Trigonal GdEuO2 from first principles

The starting structure is that of GdO (F-43m), with half of the Gd replaced by Eu in one ordered arrangement.

We optimised the atoms and lattice with plane-wave PBE, keeping the symmetry. For comparison we relaxed it with the machine-learned potential MACE-MPA-0.

Computing times, on virtual CPUs of a shared Intel Xeon (Granite Rapids) server
Method | k-points | One run
PBE | 11×11×11 | 75 s on 6 CPUs
MACE-MPA-0 | n/a | under 1 s on 1 CPU
One run is the wall time to compute the 4-atom cell from scratch, at fixed geometry with those k-points, plus any analysis of its bands, orbitals and charges, which differs between methods.

The density of states is a broadened average over interpolated bands, and can be 20% or more from the value at the Fermi level itself. The orbitals' densities at the program's own Fermi level add up to more than the PBE density of states. Two such values in three are over 10% too low, and some by half. PBE often misses the gap of magnetic compounds like this one. PBE: Without U the 4f levels lie too near the Fermi level. The Fermi velocity is from interpolated bands, which at times puts it 10 to 20% too low. Bulk GdEuO2 was computed with parallel spins. At its relaxed geometry under PBE, the lower of two antiparallel starts ends within 15 meV per magnetic atom, so the true order is left open.

data_GdEuO2
_symmetry_space_group_name_H-M 'R3m'
_symmetry_Int_Tables_number 160
_cell_length_a 3.829
_cell_length_b 3.829
_cell_length_c 18.87
_cell_angle_alpha 90
_cell_angle_beta 90
_cell_angle_gamma 120
loop_
_atom_site_label
_atom_site_fract_x
_atom_site_fract_y
_atom_site_fract_z
O1 0 0 0.8796
O2 0 0 0.3713
Eu1 0 0 0.5007
Gd1 0 0 0.9984

At 0 K, PBE finds no imaginary vibration at the zone centre.

Property | Method and value
Formation energy (eV/atom) | PBE gives −2.713, MACE-MPA-0 gives −2.936
Spin moment per atom (μB) | PBE gives 3.62
Volume per atom (Å³) | PBE gives 19.96, MACE-MPA-0 gives 20.29
Bulk modulus (GPa) | MACE-MPA-0 gives 75
Density of states at E_F (states/eV per atom) | PBE gives 0.71
Highest phonon at Γ (cm⁻¹) | PBE gives 346, MACE-MPA-0 gives 333
Mean Fermi velocity (10⁵ m/s) | PBE gives 2.0

It has no band gap in PBE.